Relaxed structures: Y3PbC

In Y3PbC, one Pb atom in 8 was replaced by Ge, Sb or Bi. All runs used one cell of 40 atoms, in which the atoms and the lattice relaxed.

Y3PbC (Pm-3m), relaxed in r2SCAN+SOC:
{"group": "Pm-3m", "cell": {"a": 4.905}, "sites": [["C", "1b", 0.5, 0.5, 0.5], ["Pb", "1a", 0, 0, 0], ["Y", "3c", 0, 0.5, 0.5]]}

Y3PbC (Pm-3m), relaxed in HSE06:
{"group": "Pm-3m", "cell": {"a": 4.901}, "sites": [["C", "1b", 0.5, 0.5, 0.5], ["Pb", "1a", 0, 0, 0], ["Y", "3c", 0, 0.5, 0.5]]}

Ge substituting for Pb in Y3PbC (Pm-3m), 1 in 8, relaxed in r2SCAN:
{"group": "Pm-3m", "cell": {"a": 9.795}, "sites": [["C", "8g", 0.2496, 0.2496, 0.2496], ["Ge", "1a", 0, 0, 0], ["Pb", "1b", 0.5, 0.5, 0.5], ["Pb", "3c", 0, 0.5, 0.5], ["Pb", "3d", 0, 0, 0.5], ["Y", "12i", 0, 0.2465, 0.2465], ["Y", "12j", 0.2495, 0.2495, 0.5]]}

Ge substituting for Pb in Y3PbC (Pm-3m), 1 in 8, relaxed in PBEsol:
{"group": "Pm-3m", "cell": {"a": 9.695}, "sites": [["C", "8g", 0.2497, 0.2497, 0.2497], ["Ge", "1a", 0, 0, 0], ["Pb", "1b", 0.5, 0.5, 0.5], ["Pb", "3c", 0, 0.5, 0.5], ["Pb", "3d", 0, 0, 0.5], ["Y", "12i", 0, 0.2464, 0.2464], ["Y", "12j", 0.2495, 0.2495, 0.5]]}

Ge substituting for Pb in Y3PbC (Pm-3m), 1 in 8, relaxed in r2SCAN+SOC:
{"group": "Pm-3m", "cell": {"a": 9.786}, "sites": [["C", "8g", 0.2497, 0.2497, 0.2497], ["Ge", "1a", 0, 0, 0], ["Pb", "1b", 0.5, 0.5, 0.5], ["Pb", "3c", 0, 0.5, 0.5], ["Pb", "3d", 0, 0, 0.5], ["Y", "12i", 0, 0.2464, 0.2464], ["Y", "12j", 0.2495, 0.2495, 0.5]]}

Ge substituting for Pb in Y3PbC (Pm-3m), 1 in 8, relaxed in HSE06:
{"group": "Pm-3m", "cell": {"a": 9.777}, "sites": [["C", "8g", 0.2496, 0.2496, 0.2496], ["Ge", "1a", 0, 0, 0], ["Pb", "1b", 0.5, 0.5, 0.5], ["Pb", "3c", 0, 0.5, 0.5], ["Pb", "3d", 0, 0, 0.5], ["Y", "12i", 0, 0.2466, 0.2466], ["Y", "12j", 0.2495, 0.2495, 0.5]]}

Sb substituting for Pb in Y3PbC (Pm-3m), 1 in 8, relaxed in r2SCAN:
{"group": "Pm-3m", "cell": {"a": 9.809}, "sites": [["C", "8g", 0.2497, 0.2497, 0.2497], ["Pb", "1b", 0.5, 0.5, 0.5], ["Pb", "3c", 0, 0.5, 0.5], ["Pb", "3d", 0, 0, 0.5], ["Sb", "1a", 0, 0, 0], ["Y", "12i", 0, 0.2492, 0.2492], ["Y", "12j", 0.2501, 0.2501, 0.5]]}

Sb substituting for Pb in Y3PbC (Pm-3m), 1 in 8, relaxed in PBEsol:
{"group": "Pm-3m", "cell": {"a": 9.707}, "sites": [["C", "8g", 0.2498, 0.2498, 0.2498], ["Pb", "1b", 0.5, 0.5, 0.5], ["Pb", "3c", 0, 0.5, 0.5], ["Pb", "3d", 0, 0, 0.5], ["Sb", "1a", 0, 0, 0], ["Y", "12i", 0, 0.249, 0.249], ["Y", "12j", 0.25, 0.25, 0.5]]}

Sb substituting for Pb in Y3PbC (Pm-3m), 1 in 8, relaxed in r2SCAN+SOC:
{"group": "Pm-3m", "cell": {"a": 9.8}, "sites": [["C", "8g", 0.2497, 0.2497, 0.2497], ["Pb", "1b", 0.5, 0.5, 0.5], ["Pb", "3c", 0, 0.5, 0.5], ["Pb", "3d", 0, 0, 0.5], ["Sb", "1a", 0, 0, 0], ["Y", "12i", 0, 0.2492, 0.2492], ["Y", "12j", 0.2502, 0.2502, 0.5]]}

Sb substituting for Pb in Y3PbC (Pm-3m), 1 in 8, relaxed in HSE06:
{"group": "Pm-3m", "cell": {"a": 9.789}, "sites": [["C", "8g", 0.2497, 0.2497, 0.2497], ["Pb", "1b", 0.5, 0.5, 0.5], ["Pb", "3c", 0, 0.5, 0.5], ["Pb", "3d", 0, 0, 0.5], ["Sb", "1a", 0, 0, 0], ["Y", "12i", 0, 0.2491, 0.2491], ["Y", "12j", 0.2502, 0.2502, 0.5]]}

Bi substituting for Pb in Y3PbC (Pm-3m), 1 in 8, relaxed in r2SCAN:
{"group": "Pm-3m", "cell": {"a": 9.82}, "sites": [["Bi", "1a", 0, 0, 0], ["C", "8g", 0.2498, 0.2498, 0.2498], ["Pb", "1b", 0.5, 0.5, 0.5], ["Pb", "3c", 0, 0.5, 0.5], ["Pb", "3d", 0, 0, 0.5], ["Y", "12i", 0, 0.2511, 0.2511], ["Y", "12j", 0.2503, 0.2503, 0.5]]}

Bi substituting for Pb in Y3PbC (Pm-3m), 1 in 8, relaxed in PBEsol:
{"group": "Pm-3m", "cell": {"a": 9.718}, "sites": [["Bi", "1a", 0, 0, 0], ["C", "8g", 0.2498, 0.2498, 0.2498], ["Pb", "1b", 0.5, 0.5, 0.5], ["Pb", "3c", 0, 0.5, 0.5], ["Pb", "3d", 0, 0, 0.5], ["Y", "12i", 0, 0.2509, 0.2509], ["Y", "12j", 0.2502, 0.2502, 0.5]]}

Bi substituting for Pb in Y3PbC (Pm-3m), 1 in 8, relaxed in r2SCAN+SOC:
{"group": "Pm-3m", "cell": {"a": 9.811}, "sites": [["Bi", "1a", 0, 0, 0], ["C", "8g", 0.2498, 0.2498, 0.2498], ["Pb", "1b", 0.5, 0.5, 0.5], ["Pb", "3c", 0, 0.5, 0.5], ["Pb", "3d", 0, 0, 0.5], ["Y", "12i", 0, 0.2513, 0.2513], ["Y", "12j", 0.2503, 0.2503, 0.5]]}

Bi substituting for Pb in Y3PbC (Pm-3m), 1 in 8, relaxed in HSE06:
{"group": "Pm-3m", "cell": {"a": 9.8}, "sites": [["Bi", "1a", 0, 0, 0], ["C", "8g", 0.2498, 0.2498, 0.2498], ["Pb", "1b", 0.5, 0.5, 0.5], ["Pb", "3c", 0, 0.5, 0.5], ["Pb", "3d", 0, 0, 0.5], ["Y", "12i", 0, 0.2509, 0.2509], ["Y", "12j", 0.2503, 0.2503, 0.5]]}
